Relaxed structures: Ga2O3

One point defect at a time was put into Ga2O3: O vacancy (4-fold site); F interstitial; Ar interstitial. The perfect cell has 40 atoms. Its lattice was held, and the atoms relaxed.

Ga2O3 (P63/mmc), relaxed in HSE06 (VASP):
{"group": "P6_3/mmc", "cell": {"a": 3.146, "c": 11.916}, "sites": [["Ga", "2a", 0, 0, 0], ["Ga", "2c", "1/3", "2/3", 0.25], ["O", "2b", 0, 0, 0.25], ["O", "4f", "1/3", "2/3", 0.0807]]}

A neutral O vacancy (4-fold site) in Ga2O3 (P63/mmc), 40-atom cell, relaxed in HSE06 (VASP):
{"group": "P3m1", "cell": {"a": 6.292, "c": 11.916}, "sites": [["Ga", "1a", 0, 0, 0.1791], ["Ga", "1b", "1/3", "2/3", 0.0071], ["Ga", "1b", "1/3", "2/3", 0.5041], ["Ga", "1c", "2/3", "1/3", 0.7397], ["Ga", "3d", 0.1672, 0.3344, 0.7487], ["Ga", "3d", 0.3282, 0.1641, 0.497], ["Ga", "3d", 0.3452, 0.1726, 0.9935], ["Ga", "3d", 0.5015, 0.0031, 0.2539], ["O", "1a", 0, 0, 0.4367], ["O", "1b", "1/3", "2/3", 0.2457], ["O", "1b", "1/3", "2/3", 0.7664], ["O", "1c", "2/3", "1/3", 0.5789], ["O", "1c", "2/3", "1/3", 0.9161], ["O", "3d", 0.1606, 0.3211, 0.9245], ["O", "3d", 0.173, 0.3459, 0.5859], ["O", "3d", 0.318, 0.159, 0.2492], ["O", "3d", 0.3339, 0.167, 0.7548], ["O", "3d", 0.5004, 0.0008, 0.4202], ["O", "3d", 0.5018, 0.0036, 0.0791]]}

A neutral O vacancy (4-fold site) in Ga2O3 (P63/mmc), 40-atom cell, relaxed in PBEsol (VASP):
{"group": "P3m1", "cell": {"a": 6.314, "c": 11.908}, "sites": [["Ga", "1a", 0, 0, 0.1774], ["Ga", "1b", "1/3", "2/3", 0.0067], ["Ga", "1b", "1/3", "2/3", 0.5031], ["Ga", "1c", "2/3", "1/3", 0.74], ["Ga", "3d", 0.1673, 0.3345, 0.7485], ["Ga", "3d", 0.328, 0.164, 0.4967], ["Ga", "3d", 0.3453, 0.1726, 0.9939], ["Ga", "3d", 0.5017, 0.0035, 0.2532], ["O", "1a", 0, 0, 0.4354], ["O", "1b", "1/3", "2/3", 0.245], ["O", "1b", "1/3", "2/3", 0.7687], ["O", "1c", "2/3", "1/3", 0.5787], ["O", "1c", "2/3", "1/3", 0.916], ["O", "3d", 0.1606, 0.3211, 0.925], ["O", "3d", 0.173, 0.3461, 0.5856], ["O", "3d", 0.3158, 0.1579, 0.2498], ["O", "3d", 0.3338, 0.1669, 0.7558], ["O", "3d", 0.5004, 0.0008, 0.4198], ["O", "3d", 0.5021, 0.0043, 0.0795]]}

A neutral O vacancy (4-fold site) in Ga2O3 (P63/mmc), 40-atom cell, relaxed in r2SCAN (VASP):
{"group": "P3m1", "cell": {"a": 6.31, "c": 11.904}, "sites": [["Ga", "1a", 0, 0, 0.1779], ["Ga", "1b", "1/3", "2/3", 0.0063], ["Ga", "1b", "1/3", "2/3", 0.5033], ["Ga", "1c", "2/3", "1/3", 0.7406], ["Ga", "3d", 0.1672, 0.3344, 0.7487], ["Ga", "3d", 0.3283, 0.1642, 0.4969], ["Ga", "3d", 0.3452, 0.1726, 0.9943], ["Ga", "3d", 0.5016, 0.0033, 0.2535], ["O", "1a", 0, 0, 0.4358], ["O", "1b", "1/3", "2/3", 0.2453], ["O", "1b", "1/3", "2/3", 0.7674], ["O", "1c", "2/3", "1/3", 0.579], ["O", "1c", "2/3", "1/3", 0.916], ["O", "3d", 0.1607, 0.3215, 0.9247], ["O", "3d", 0.1731, 0.3461, 0.5856], ["O", "3d", 0.3162, 0.1581, 0.2494], ["O", "3d", 0.3337, 0.1668, 0.755], ["O", "3d", 0.5004, 0.0009, 0.4198], ["O", "3d", 0.5021, 0.0042, 0.0796]]}

A neutral F interstitial in Ga2O3 (P63/mmc), 40-atom cell, spin-polarized, relaxed in HSE06 (VASP):
{"group": "P3m1", "cell": {"a": 6.292, "c": 11.916}, "sites": [["F", "1a", 0, 0, 0.3164], ["Ga", "1a", 0, 0, 0.7518], ["Ga", "1b", "1/3", "2/3", 0.2814], ["Ga", "1c", "2/3", "1/3", 0.0011], ["Ga", "1c", "2/3", "1/3", 0.5007], ["Ga", "3d", 0.1611, 0.3223, 0.9986], ["Ga", "3d", 0.1647, 0.3294, 0.5086], ["Ga", "3d", 0.3262, 0.1631, 0.2489], ["Ga", "3d", 0.5, 0, 0.752], ["O", "1a", 0, 0, 0.5834], ["O", "1a", 0, 0, 0.9174], ["O", "1b", "1/3", "2/3", 0.0611], ["O", "1b", "1/3", "2/3", 0.4331], ["O", "1c", "2/3", "1/3", 0.2468], ["O", "1c", "2/3", "1/3", 0.7536], ["O", "3d", 0.001, 0.5005, 0.9192], ["O", "3d", 0.0032, 0.5016, 0.5864], ["O", "3d", 0.1659, 0.3318, 0.7518], ["O", "3d", 0.1823, 0.3647, 0.228], ["O", "3d", 0.3308, 0.1654, 0.0765], ["O", "3d", 0.3473, 0.1736, 0.4257]]}

A neutral F interstitial in Ga2O3 (P63/mmc), 40-atom cell, spin-polarized, relaxed in PBEsol (VASP):
{"group": "P3m1", "cell": {"a": 6.314, "c": 11.908}, "sites": [["F", "1a", 0, 0, 0.3172], ["Ga", "1a", 0, 0, 0.7546], ["Ga", "1b", "1/3", "2/3", 0.2799], ["Ga", "1c", "2/3", "1/3", 0.0011], ["Ga", "1c", "2/3", "1/3", 0.5011], ["Ga", "3d", 0.0001, 0.5, 0.7523], ["Ga", "3d", 0.1635, 0.327, 0.0007], ["Ga", "3d", 0.1646, 0.3292, 0.5088], ["Ga", "3d", 0.3273, 0.1636, 0.2488], ["O", "1a", 0, 0, 0.5835], ["O", "1a", 0, 0, 0.9193], ["O", "1b", "1/3", "2/3", 0.0619], ["O", "1b", "1/3", "2/3", 0.4325], ["O", "1c", "2/3", "1/3", 0.2473], ["O", "1c", "2/3", "1/3", 0.751], ["O", "3d", 0.0029, 0.5015, 0.5858], ["O", "3d", 0.1659, 0.3318, 0.7509], ["O", "3d", 0.1818, 0.3635, 0.2269], ["O", "3d", 0.3321, 0.1661, 0.0777], ["O", "3d", 0.3474, 0.1737, 0.4248], ["O", "3d", 0.5015, 0.003, 0.9183]]}

A neutral F interstitial in Ga2O3 (P63/mmc), 40-atom cell, spin-polarized, relaxed in r2SCAN (VASP):
{"group": "P3m1", "cell": {"a": 6.31, "c": 11.904}, "sites": [["F", "1a", 0, 0, 0.3158], ["Ga", "1a", 0, 0, 0.753], ["Ga", "1b", "1/3", "2/3", 0.2808], ["Ga", "1c", "2/3", "1/3", 0.0015], ["Ga", "1c", "2/3", "1/3", 0.5012], ["Ga", "3d", 0, 0.5, 0.7523], ["Ga", "3d", 0.1622, 0.3244, 0.9999], ["Ga", "3d", 0.1647, 0.3294, 0.5087], ["Ga", "3d", 0.3265, 0.1632, 0.2492], ["O", "1a", 0, 0, 0.5834], ["O", "1a", 0, 0, 0.9182], ["O", "1b", "1/3", "2/3", 0.0615], ["O", "1b", "1/3", "2/3", 0.4333], ["O", "1c", "2/3", "1/3", 0.2466], ["O", "1c", "2/3", "1/3", 0.7528], ["O", "3d", 0.0023, 0.5011, 0.5861], ["O", "3d", 0.1659, 0.3319, 0.7512], ["O", "3d", 0.1822, 0.3644, 0.2272], ["O", "3d", 0.3314, 0.1657, 0.0772], ["O", "3d", 0.3472, 0.1736, 0.4249], ["O", "3d", 0.5003, 0.0006, 0.9188]]}

A neutral Ar interstitial in Ga2O3 (P63/mmc), 40-atom cell, relaxed in HSE06 (VASP):
41
Lattice="6.2922 0 0 -3.1461 5.4492 0 0 0 11.916" pbc="T T T"
O -1.484 4.592 0.74
O 1.63 4.536 0.75
O 0.01 1.755 0.893
O 3.255 2.042 0.911
Ga -1.381 4.655 2.496
O 3.402 0.164 2.584
Ga 0.025 1.753 2.884
Ga 3.277 2.058 2.878
O 1.556 2.75 2.866
O -3.066 5.331 2.878
O -1.371 2.934 3.005
Ga 1.606 4.539 3.193
Ar 2.012 0.438 4.504
O -0.161 1.604 4.936
O 3.221 2.508 4.862
O 1.374 4.557 5.053
Ga -1.483 2.574 5.894
Ga 1.728 2.774 6.095
O -1.741 4.377 6.138
Ga 2.923 5.38 6.06
Ga -0.045 5.141 6.655
O 4.61 0.95 6.926
O 0.113 3.229 7.034
O 1.902 1.172 7.063
O 2.468 4.012 7.269
O 4.625 2.765 8.832
O 0.054 5.3 8.778
Ga 4.725 0.946 8.896
O 0.088 0.207 8.985
Ga 1.712 0.977 8.981
Ga 0.018 3.458 8.99
Ga 3.124 3.791 8.968
O 1.644 2.742 9.286
O 4.695 0.96 10.85
O -0.026 3.585 10.914
O 3.277 3.761 10.884
O 1.749 0.925 10.969
Ga 0.025 0.037 11.817
Ga 3.265 0.005 11.837
Ga -1.538 2.741 11.786
Ga 1.666 2.776 11.806

A neutral Ar interstitial in Ga2O3 (P63/mmc), 40-atom cell, relaxed in PBEsol (VASP):
41
Lattice="6.3141 0 0 -3.1571 5.4682 0 0 0 11.9077" pbc="T T T"
O -1.5 4.603 0.741
O 1.655 4.544 0.806
O 0.005 1.758 0.897
O 3.279 2.045 0.9
O 3.383 0.178 2.544
Ga -1.403 4.669 2.505
Ga 0.034 1.757 2.891
Ga 3.298 2.064 2.889
O 1.572 2.735 2.855
O -3.072 5.354 2.923
O -1.363 2.945 3.027
Ga 1.6 4.546 3.083
Ar 2.049 0.401 4.531
O 3.242 2.517 4.846
O -0.103 1.653 4.952
O 1.38 4.567 4.993
Ga -1.496 2.597 5.901
Ga 1.686 2.771 6.035
Ga 2.899 5.382 6.02
O -1.784 4.403 6.219
Ga -0.045 5.159 6.676
O 4.632 0.954 6.906
O 0.084 3.224 7.031
O 1.959 1.211 7.067
O 2.392 4.031 7.252
O 4.631 2.764 8.839
O 0.059 5.31 8.769
Ga 4.749 0.937 8.885
Ga 3.127 3.803 8.925
O 0.101 0.205 8.956
Ga 1.727 0.989 8.965
Ga 0.011 3.464 8.991
O 1.646 2.757 9.319
O 4.728 0.945 10.847
O -0.015 3.616 10.925
O 3.285 3.785 10.868
O 1.761 0.922 10.963
Ga 0.039 0.045 11.797
Ga -1.532 2.754 11.78
Ga 1.684 2.794 11.769
Ga 3.284 0.028 11.874

A neutral Ar interstitial in Ga2O3 (P63/mmc), 40-atom cell, relaxed in r2SCAN (VASP):
41
Lattice="6.3096 0 0 -3.1548 5.4643 0 0 0 11.9038" pbc="T T T"
O -1.494 4.604 0.739
O 1.649 4.538 0.802
O 0.002 1.757 0.897
O 3.274 2.054 0.902
Ga -1.387 4.682 2.501
O 3.396 0.189 2.551
Ga 0.032 1.757 2.897
Ga 3.305 2.071 2.891
O 1.574 2.727 2.86
O -3.063 5.351 2.908
O -1.355 2.955 3.012
Ga 1.607 4.54 3.075
Ar 2.054 0.388 4.533
O 3.25 2.508 4.848
O -0.113 1.64 4.945
O 1.389 4.552 4.984
Ga -1.488 2.594 5.907
Ga 1.692 2.776 6.03
Ga 2.889 5.376 6.019
O -1.787 4.401 6.227
Ga -0.058 5.161 6.687
O 4.623 0.948 6.906
O 0.086 3.222 7.025
O 1.955 1.219 7.069
O 2.393 4.024 7.252
O 4.62 2.759 8.834
O 0.052 5.301 8.767
Ga 4.737 0.934 8.885
Ga 3.12 3.804 8.929
O 0.097 0.208 8.952
Ga 1.723 0.99 8.965
Ga 0.005 3.454 8.982
O 1.641 2.757 9.311
O 4.72 0.943 10.844
O -0.018 3.61 10.916
O 3.282 3.785 10.865
O 1.758 0.923 10.956
Ga 0.038 0.045 11.797
Ga -1.533 2.754 11.782
Ga 1.685 2.789 11.768
Ga 3.279 0.019 11.853
